Monoclinic Pd3Sb2Se2 from first principles

This crystal was derived from Pd3Bi2Se2 (C2/m) by replacing Bi by Sb.

Method
PBE: plane-wave DFT (VASP), gave the structure
PET-OMAD-S: machine-learned potential, relaxed for itself

Computing times, on virtual CPUs of a shared server
Method | k-points | One run
PBE (VASP) | 5×5×5 | 4.2 min on 2 CPUs
r2SCAN (VASP) | 5×5×5 | 2.7 min on 8 CPUs
PET-OMAD-S | n/a | under 1 s on 1 CPU
One run is the wall time to compute the 14-atom cell from scratch, at fixed geometry with those k-points, plus any analysis of its bands, orbitals and charges, which differs between methods.

The density of states is a broadened average over interpolated bands, and can be 20% or more from the value at the Fermi level itself.

Structure
The crystal is monoclinic, C2/m (No. 12), with a = 11.791 Å, b = 8.394 Å, c = 8.345 Å, β = 133.3°. Its sites are Se 8j (0.4677, 0.203, 0.172); Pd 4f (1/4, 1/4, 1/2), 4i (0.0347, 0, 0.823), 4h (0, 0.298, 1/2); Sb 4i (0.2482, 0, 0.268), 4i (0.1861, 0, 0.665).

Stability
At 0 K, PET-OMAD-S finds no imaginary vibration at the zone centre.

Properties
Method | Formation energy (eV/atom) | Volume per atom (Å³) | Bulk modulus (GPa) | Density of states within 0.4 eV of E_F (states/eV per atom)
PBE | −0.350 | 21.48 | n/a | 0.34
PET-OMAD-S | −0.361 | 20.14 | 65 | n/a

It has no band gap in PBE, and the states at the Fermi level are mainly Pd d and Sb p.